Relaxed structures: BaSe3

A uniaxial stress strained BaSe3 along [100]. Positive strain is tensile. The atoms and the rest of the lattice relaxed, so that the only stress is the imposed one.

BaSe3 (P-421m), -3% uniaxial strain along [100], relaxed in PBEsol (VASP):
{"group": "P2_12_12", "cell": {"a": 7.004, "b": 7.336, "c": 4.159}, "sites": [["Ba", "2a", 0, 0, 0.0048], ["Se", "2b", 0, 0.5, 0.8369], ["Se", "4c", 0.1939, 0.6947, 0.5082]]}

BaSe3 (P-421m), -3% uniaxial strain along [100], relaxed in LDA (GPAW):
{"group": "P2_12_12", "cell": {"a": 6.942, "b": 7.27, "c": 4.104}, "sites": [["Ba", "2a", 0, 0, 0.0046], ["Se", "2b", 0, 0.5, 0.8415], ["Se", "4c", 0.1932, 0.6945, 0.5054]]}

BaSe3 (P-421m), -1.5% uniaxial strain along [100], relaxed in PBEsol (VASP):
{"group": "P2_12_12", "cell": {"a": 7.113, "b": 7.276, "c": 4.146}, "sites": [["Ba", "2a", 0, 0, 0.0024], ["Se", "2b", 0, 0.5, 0.8376], ["Se", "4c", 0.1935, 0.694, 0.5074]]}

BaSe3 (P-421m), -1.5% uniaxial strain along [100], relaxed in LDA (GPAW):
{"group": "P2_12_12", "cell": {"a": 7.049, "b": 7.212, "c": 4.09}, "sites": [["Ba", "2a", 0, 0, 0.0024], ["Se", "2b", 0, 0.5, 0.8425], ["Se", "4c", 0.1929, 0.6936, 0.5046]]}

BaSe3 (P-421m), +1.5% uniaxial strain along [100], relaxed in PBEsol (VASP):
{"group": "P2_12_12", "cell": {"a": 7.166, "b": 7.329, "c": 4.122}, "sites": [["Ba", "2a", 0, 0, 0.0025], ["Se", "2b", 0, 0.5, 0.8389], ["Se", "4c", 0.1922, 0.3073, 0.5064]]}

BaSe3 (P-421m), +1.5% uniaxial strain along [100], relaxed in LDA (GPAW):
{"group": "P2_12_12", "cell": {"a": 7.104, "b": 7.264, "c": 4.063}, "sites": [["Ba", "2a", 0, 0, 0.0024], ["Se", "2b", 0, 0.5, 0.8447], ["Se", "4c", 0.1915, 0.3077, 0.5035]]}

BaSe3 (P-421m), +3% uniaxial strain along [100], relaxed in PBEsol (VASP):
{"group": "P2_12_12", "cell": {"a": 7.115, "b": 7.437, "c": 4.11}, "sites": [["Ba", "2a", 0, 0, 0.0049], ["Se", "2b", 0, 0.5, 0.8396], ["Se", "4c", 0.1912, 0.3076, 0.5061]]}

BaSe3 (P-421m), +3% uniaxial strain along [100], relaxed in LDA (GPAW):
{"group": "P2_12_12", "cell": {"a": 7.054, "b": 7.371, "c": 4.049}, "sites": [["Ba", "2a", 0, 0, 0.0048], ["Se", "2b", 0, 0.5, 0.8456], ["Se", "4c", 0.1904, 0.308, 0.5031]]}

BaSe3 (P-421m), +3% uniaxial strain along [100], other dimensions held, relaxed in PBEsol (VASP):
{"group": "P2_12_12", "cell": {"a": 7.221, "b": 7.437, "c": 4.134}, "sites": [["Ba", "2a", 0, 0, 0.0034], ["Se", "2b", 0, 0.5, 0.8353], ["Se", "4c", 0.191, 0.3084, 0.5065]]}

BaSe3 (P-421m), +3% uniaxial strain along [100], other dimensions held, relaxed in LDA (GPAW):
{"group": "P2_12_12", "cell": {"a": 7.157, "b": 7.371, "c": 4.076}, "sites": [["Ba", "2a", 0, 0, 0.0034], ["Se", "2b", 0, 0.5, 0.8401], ["Se", "4c", 0.1904, 0.3086, 0.5032]]}
